Relaxed structures: TiMoCo6

One point defect at a time was put into TiMoCo6: Ti vacancy; Mo-on-Ti antisite; Ti-on-Co antisite (next to 8 Co and 4 Ti). The perfect cell has 32 atoms. Its lattice was held, and the atoms relaxed.

TiMoCo6 (P4/mmm), relaxed in PBEsol:
{"group": "P4/mmm", "cell": {"a": 3.534, "c": 7.065}, "sites": [["Co", "1c", 0.5, 0.5, 0], ["Co", "1d", 0.5, 0.5, 0.5], ["Co", "4i", 0, 0.5, 0.2529], ["Mo", "1b", 0, 0, 0.5], ["Ti", "1a", 0, 0, 0]]}

A neutral Ti vacancy in TiMoCo6 (P4/mmm), 32-atom cell, spin-polarized, relaxed in PBEsol:
{"group": "I4/mmm", "cell": {"a": 7.068, "c": 14.131}, "sites": [["Co", "8f", 0.25, 0.25, 0.25], ["Co", "8h", 0.2394, 0.2394, 0], ["Co", "16n", 0, 0.2452, 0.1245], ["Co", "16n", 0, 0.2499, 0.3747], ["Mo", "4d", 0, 0.5, 0.25], ["Mo", "4e", 0, 0, 0.2508], ["Ti", "2b", 0, 0, 0.5], ["Ti", "4c", 0, 0.5, 0]]}

A neutral Ti vacancy in TiMoCo6 (P4/mmm), 32-atom cell, spin-polarized, relaxed in r2SCAN (doubtful):
{"group": "I4/mmm", "cell": {"a": 7.092, "c": 14.18}, "sites": [["Co", "8f", 0.25, 0.25, 0.25], ["Co", "8h", 0.2355, 0.2355, 0], ["Co", "16n", 0, 0.2418, 0.124], ["Co", "16n", 0, 0.2511, 0.3758], ["Mo", "4d", 0, 0.5, 0.25], ["Mo", "4e", 0, 0, 0.2534], ["Ti", "2b", 0, 0, 0.5], ["Ti", "4c", 0, 0.5, 0]]}

A neutral Mo-on-Ti antisite in TiMoCo6 (P4/mmm), 32-atom cell, relaxed in PBEsol:
{"group": "I4/mmm", "cell": {"a": 7.068, "c": 14.131}, "sites": [["Co", "8f", 0.25, 0.25, 0.25], ["Co", "8h", 0.2486, 0.2486, 0], ["Co", "16n", 0, 0.2484, 0.1259], ["Co", "16n", 0, 0.2507, 0.3737], ["Mo", "2a", 0, 0, 0], ["Mo", "4d", 0, 0.5, 0.25], ["Mo", "4e", 0, 0, 0.2512], ["Ti", "2b", 0, 0, 0.5], ["Ti", "4c", 0, 0.5, 0]]}

A neutral Mo-on-Ti antisite in TiMoCo6 (P4/mmm), 32-atom cell, relaxed in r2SCAN:
{"group": "I4/mmm", "cell": {"a": 7.092, "c": 14.18}, "sites": [["Co", "8f", 0.25, 0.25, 0.25], ["Co", "8h", 0.2485, 0.2485, 0], ["Co", "16n", 0, 0.2484, 0.126], ["Co", "16n", 0, 0.2506, 0.3737], ["Mo", "2a", 0, 0, 0], ["Mo", "4d", 0, 0.5, 0.25], ["Mo", "4e", 0, 0, 0.2513], ["Ti", "2b", 0, 0, 0.5], ["Ti", "4c", 0, 0.5, 0]]}

A neutral Ti-on-Co antisite (next to 8 Co and 4 Ti) in TiMoCo6 (P4/mmm), 32-atom cell, relaxed in PBEsol:
{"group": "I4/mmm", "cell": {"a": 7.068, "c": 14.131}, "sites": [["Co", "2a", 0, 0, 0], ["Co", "4c", 0, 0.5, 0], ["Co", "4d", 0, 0.5, 0.25], ["Co", "4e", 0, 0, 0.253], ["Co", "16n", 0, 0.2493, 0.128], ["Co", "16n", 0, 0.2545, 0.3747], ["Mo", "8f", 0.25, 0.25, 0.25], ["Ti", "2b", 0, 0, 0.5], ["Ti", "8h", 0.2359, 0.2359, 0]]}

A neutral Ti-on-Co antisite (next to 8 Co and 4 Ti) in TiMoCo6 (P4/mmm), 32-atom cell, relaxed in r2SCAN:
{"group": "I4/mmm", "cell": {"a": 7.092, "c": 14.18}, "sites": [["Co", "2a", 0, 0, 0], ["Co", "4c", 0, 0.5, 0], ["Co", "4d", 0, 0.5, 0.25], ["Co", "4e", 0, 0, 0.2529], ["Co", "16n", 0, 0.2492, 0.1281], ["Co", "16n", 0, 0.2546, 0.3747], ["Mo", "8f", 0.25, 0.25, 0.25], ["Ti", "2b", 0, 0, 0.5], ["Ti", "8h", 0.2357, 0.2357, 0]]}
